Computed properties of GaB3P4 (P-43m)

GaB3P4 was built from GaP (F-43m) by replacing 75% of the Ga by B in an ordered pattern.

PBEsol: plane-wave DFT (ABINIT), gave the structure
PET-MAD-S 1.6: machine-learned potential, relaxed for itself
r2SCAN: meta-GGA DFT (VASP), at the PBEsol geometry

Computing times, on virtual CPUs of a shared server
Method | k-points | One run
PBEsol (ABINIT) | 4×4×4 | 38 s on 1 CPU
r2SCAN (VASP) | 4×4×4 | not given
PET-MAD-S 1.6 | n/a | under 1 s on 1 CPU
One run is the wall time to compute the 8-atom cell from scratch, at fixed geometry with those k-points, plus any analysis of its bands, orbitals and charges, which differs between methods.

The formation energy's elemental references include orthorhombic P. The hardness isn't simulated, but is estimated as 0.151 times the shear modulus, by Teter's empirical rule. In tests on known covalent crystals, that was typically within 20% of the measured hardness, and at times 50% off. It leaves out the hardening of real samples by alloying, dopants and other defects.

The crystal is cubic, P-43m (No. 215), with a = 4.769 Å. Its sites are P 4e (0.232, 0.232, 0.768); B 3d (0, 0, 1/2); Ga 1b (1/2, 1/2, 1/2).

Band gap (eV): PBEsol gives 0.30, r2SCAN gives 0.57
Formation energy (eV/atom): PBEsol gives −0.221, PET-MAD-S 1.6 gives −0.297
Volume per atom (Å³): PBEsol gives 13.56, PET-MAD-S 1.6 gives 13.60
Bulk modulus (GPa): PBEsol gives 139, PET-MAD-S 1.6 gives 141
Vickers hardness estimate (GPa): PBEsol gives 16.8, PET-MAD-S 1.6 gives 16.9
Harmonic-mean electron mass (m_e): PBEsol gives 0.229, r2SCAN gives 0.252

In PBEsol the gap is direct in this ordered cell; the valence edge is mainly P p and B p; the conduction edge is mainly Ga s and B s.

At 0 K, PBEsol finds no imaginary vibration at the zone centre. Its PBEsol energy of mixing from GaP and BP in the F-43m structure is +209 meV/atom.